Relaxed structures: Mo3Si

In Mo3Si, one Mo atom in 24 was replaced by Ag, Cd or Pb. All runs used one cell of 32 atoms, in which the atoms and the lattice relaxed.

Ag substituting for Mo in Mo3Si (Pm-3n), 1 in 24, relaxed in r2SCAN (VASP):
{"group": "I-4m2", "cell": {"a": 9.778, "c": 9.844}, "sites": [["Ag", "2c", 0, 0.5, 0.25], ["Mo", "2a", 0, 0, 0], ["Mo", "2b", 0, 0, 0.5], ["Mo", "2d", 0, 0.5, 0.75], ["Mo", "4e", 0, 0, 0.2502], ["Mo", "4f", 0, 0.5, 0.5086], ["Mo", "16j", 0.1248, 0.2496, 0.8752], ["Mo", "16j", 0.1256, 0.2488, 0.3767], ["Si", "8i", 0, 0.2493, 0.6266], ["Si", "8i", 0, 0.2505, 0.1245]]}

Ag substituting for Mo in Mo3Si (Pm-3n), 1 in 24, relaxed in PBEsol (VASP):
{"group": "I-4m2", "cell": {"a": 9.726, "c": 9.791}, "sites": [["Ag", "2c", 0, 0.5, 0.25], ["Mo", "2a", 0, 0, 0], ["Mo", "2b", 0, 0, 0.5], ["Mo", "2d", 0, 0.5, 0.75], ["Mo", "4e", 0, 0, 0.2502], ["Mo", "4f", 0, 0.5, 0.5085], ["Mo", "16j", 0.1248, 0.2495, 0.8751], ["Mo", "16j", 0.1255, 0.2489, 0.3767], ["Si", "8i", 0, 0.2494, 0.6264], ["Si", "8i", 0, 0.2508, 0.1244]]}

Cd substituting for Mo in Mo3Si (Pm-3n), 1 in 24, relaxed in r2SCAN (VASP):
{"group": "I-4m2", "cell": {"a": 9.792, "c": 9.864}, "sites": [["Cd", "2c", 0, 0.5, 0.25], ["Mo", "2a", 0, 0, 0], ["Mo", "2b", 0, 0, 0.5], ["Mo", "2d", 0, 0.5, 0.75], ["Mo", "4e", 0, 0, 0.2509], ["Mo", "4f", 0, 0.5, 0.5092], ["Mo", "16j", 0.125, 0.2499, 0.8748], ["Mo", "16j", 0.1258, 0.2488, 0.3768], ["Si", "8i", 0, 0.2477, 0.1227], ["Si", "8i", 0, 0.2496, 0.6264]]}

Cd substituting for Mo in Mo3Si (Pm-3n), 1 in 24, relaxed in PBEsol (VASP):
{"group": "I-4m2", "cell": {"a": 9.74, "c": 9.812}, "sites": [["Cd", "2c", 0, 0.5, 0.25], ["Mo", "2a", 0, 0, 0], ["Mo", "2b", 0, 0, 0.5], ["Mo", "2d", 0, 0.5, 0.75], ["Mo", "4e", 0, 0, 0.2508], ["Mo", "4f", 0, 0.5, 0.5091], ["Mo", "16j", 0.1249, 0.2498, 0.8747], ["Mo", "16j", 0.1256, 0.2488, 0.3769], ["Si", "8i", 0, 0.2478, 0.1225], ["Si", "8i", 0, 0.2496, 0.6263]]}

Pb substituting for Mo in Mo3Si (Pm-3n), 1 in 24, relaxed in r2SCAN (VASP):
{"group": "I-4m2", "cell": {"a": 9.84, "c": 9.874}, "sites": [["Mo", "2a", 0, 0, 0], ["Mo", "2b", 0, 0, 0.5], ["Mo", "2d", 0, 0.5, 0.75], ["Mo", "4e", 0, 0, 0.252], ["Mo", "4f", 0, 0.5, 0.5086], ["Mo", "16j", 0.1251, 0.25, 0.8739], ["Mo", "16j", 0.1263, 0.2456, 0.377], ["Pb", "2c", 0, 0.5, 0.25], ["Si", "8i", 0, 0.2409, 0.1194], ["Si", "8i", 0, 0.2507, 0.6252]]}

Pb substituting for Mo in Mo3Si (Pm-3n), 1 in 24, relaxed in PBEsol (VASP):
{"group": "I-4m2", "cell": {"a": 9.787, "c": 9.826}, "sites": [["Mo", "2a", 0, 0, 0], ["Mo", "2b", 0, 0, 0.5], ["Mo", "2d", 0, 0.5, 0.75], ["Mo", "4e", 0, 0, 0.2519], ["Mo", "4f", 0, 0.5, 0.5086], ["Mo", "16j", 0.125, 0.2499, 0.8738], ["Mo", "16j", 0.1261, 0.2457, 0.3771], ["Pb", "2c", 0, 0.5, 0.25], ["Si", "8i", 0, 0.2411, 0.1193], ["Si", "8i", 0, 0.2507, 0.6251]]}
